Orthorhombic HfTa2W3 from first principles

This crystal was derived from TiTa2W3 (Amm2; itself made from Ta by substitution) by replacing Ti by Hf.

How was it computed?
r2SCAN: meta-GGA DFT (our DFT code), gave the structure
PBEsol: plane-wave DFT (our DFT code), relaxed for itself

Computing times, on virtual CPUs of a shared AMD EPYC server
Method | k-points | One run
r2SCAN (our DFT code) | 11×8×8 | 1.9 min on 1 CPU
PBEsol (our DFT code) | 11×8×8 | 67 s on 1 CPU
TPSS (VASP) | 11×8×8 | not given
TM (VASP) | 11×8×8 | not given
HSE06 (our DFT code) | 9×7×7 | 85 s on 6 CPUs
One run is the wall time to compute the 6-atom cell from scratch, at fixed geometry with those k-points, plus any analysis of its bands, orbitals and charges, which differs between methods.

The plasma energy is the unscreened one, from the bands' slopes on the Fermi surface, which was sampled on a fine grid of its own, and not on the k-mesh. It is not the plasmon's energy, which is shifted by transitions between bands. Among metals that have been measured, Drude fits to optical data mostly come within 10% of such values for simple and noble metals. They are up to about 40% lower for transition metals and their compounds, and lower still for strongly correlated ones. The mean over directions is a root mean square. Spin-orbit coupling can matter with Hf, Ta and W: in tests on metals with 5d elements, it lowered the plasma energy by 5% typically and 17% at most. The resistivity is only the part that phonons cause in a perfect, ordered crystal, by the Boltzmann equation with harmonic phonons and no thermal expansion. In tests, half of 74 compounds measured 1.1 to 2 times r2SCAN's value, or 1.2 to 2.1 times PBEsol's, in part from their defects. A quarter measured more, carbides often several times as much, and a few about a third less than was computed. Spin-orbit coupling is left out, and can matter with Hf or Ta or W: in tests with Ta, W, Re, Ir and Pt, leaving it out put the resistivity 4 to 36% low. The mean over directions is the inverse of the mean conductivity, and is near a polycrystal's value.

Where are the atoms?
The crystal is orthorhombic, Amm2 (No. 38), with a = 3.230 Å, b = 4.661 Å, c = 13.778 Å. Its sites are Hf 2a (0, 0, 0.0042); Ta 2b (1/2, 0, 0.4994), 2b (1/2, 0, 0.8268); W 2a (0, 0, 0.3307), 2b (1/2, 0, 0.1737), 2a (0, 0, 0.6653).

What does the calculation predict?
Property | Method and value
Formation energy (eV/atom) | r2SCAN gives 0.042, PBEsol gives 0.025
Volume per atom (Å³) | r2SCAN gives 17.28, PBEsol gives 16.96
Resistivity from phonons at 300 K (mean over directions), in μΩ cm | r2SCAN gives 15.5, PBEsol gives 13.1
Drude plasma energy (mean over directions), in eV | r2SCAN gives 6.37, PBEsol gives 6.58

It has no band gap in r2SCAN, and the states at the Fermi level are mainly Ta d and W d. It has none in HSE06 either.

What is known of its stability?
At 0 K, r2SCAN finds no imaginary vibration in a supercell of 216 atoms. In r2SCAN it is unstable against its elements.